Crystal record: Ba4HfSnO8 (Cmmm)

This crystal was modelled from Ba2SnO4 (I4/mmm) by replacing 50% of the Sn by Hf in an ordered pattern.

Structure relaxed by r2SCAN in the program VASP. Also run on that structure: the hybrid HSE06 (VASP).

Computing times, on virtual CPUs of a shared Intel Xeon server
Method | k-points | One run
r2SCAN (VASP) | 5×5×5 | 5.2 min on 4 CPUs
SCAN (VASP) | 5×5×5 | 7.6 min on 2 CPUs
mBEEF (VASP) | 5×5×5 | 8.5 min on 2 CPUs
HSE06 (VASP) | 3×3×3 | 6.7 min on 16 CPUs
DD-r2SCANH (VASP) | 3×3×3 | 8.1 min on 16 CPUs
HSE06+BSE (VASP) | 4×4×4 | 20 min on 16 CPUs
One run is the wall time to compute the 14-atom cell from scratch, at fixed geometry with those k-points, plus any analysis of its bands, orbitals and charges, which differs between methods. One run of DD-r2SCANH (VASP) leaves out the run for its permittivity. The time of a method with +BSE in its name includes its semilocal bands and screening, but not the run whose gap it borrows.

For the thermal conductivity, force constants were fitted to randomly displaced supercells, with k-meshes of their own, for the phonons' Boltzmann equation with three-phonon, four-phonon and isotope scattering. The crystal is perfect, ordered and at its 0 K volume, and conduction and scattering by electrons are left out. With r2SCAN or PBEsol, half of about 90 measured crystals came within a fifth and nine in ten within a factor of 2, not counting the softest and most anharmonic, for which no value is given. Heat that tunnels between modes is added, by Wigner's formula. Where no program gave Born charges under r2SCAN, PBEsol's were used, which in eleven tests changed a value by up to 4%. A random alloy can conduct several times less than an ordered one, and tens of times less if its masses differ widely. A learned potential lacks long-range dipole forces, and is typically 10 to 25% from DFT.

The crystal is orthorhombic (Cmmm). Its primitive cell in POSCAR format:
Ba4HfSnO8
1.0
-4.1472 4.1472 0
-4.1482 -4.1482 0
2.0741 2.0741 6.7134
O Hf Sn Ba
8 1 1 4
Direct
0.7503 0.2489 0
0.2497 0.7511 0
0.2497 0.2489 0
0.7503 0.7511 0
0 0.1561 0.3121
0.5 0.6553 0.3106
0.5 0.3447 0.6894
0 0.8439 0.6879
0 0 0
0.5 0.5 0
0 0.3528 0.7056
0.5 0.8525 0.705
0.5 0.1475 0.295
0 0.6472 0.2944

Property | r2SCAN | HSE06
Band gap (eV) | 3.93 | 4.98
Formation energy (eV/atom) | −3.086 | n/a
Volume per atom (Å³) | 16.50 | n/a
Mean lattice thermal conductivity at 300 K (W/(m K)) | 4.89 | n/a

In r2SCAN the gap is indirect; the valence edge is mainly O p; the conduction edge is mainly Ba d. Excitons were added by the Bethe-Salpeter equation (HSE06+BSE, in VASP), on PBEsol bands moved rigidly to the gap of HSE06. The equation's k-mesh and limited bands can put its refractive index 5% off, or 10% near the absorption edge. HSE06's gap is often 1 to 3 eV too narrow in a wide-gap crystal, and about 1 eV in a thin film, which puts the excitons too low by as much, and an index up to 15% too high. In HSE06+BSE, the mean refractive index at 589 nm is 2.12.

At 0 K, r2SCAN finds no imaginary vibration at the zone centre. Its r2SCAN energy of mixing from Ba2SnO4 and Ba2HfO4 in the I4/mmm structure is −5 meV/atom.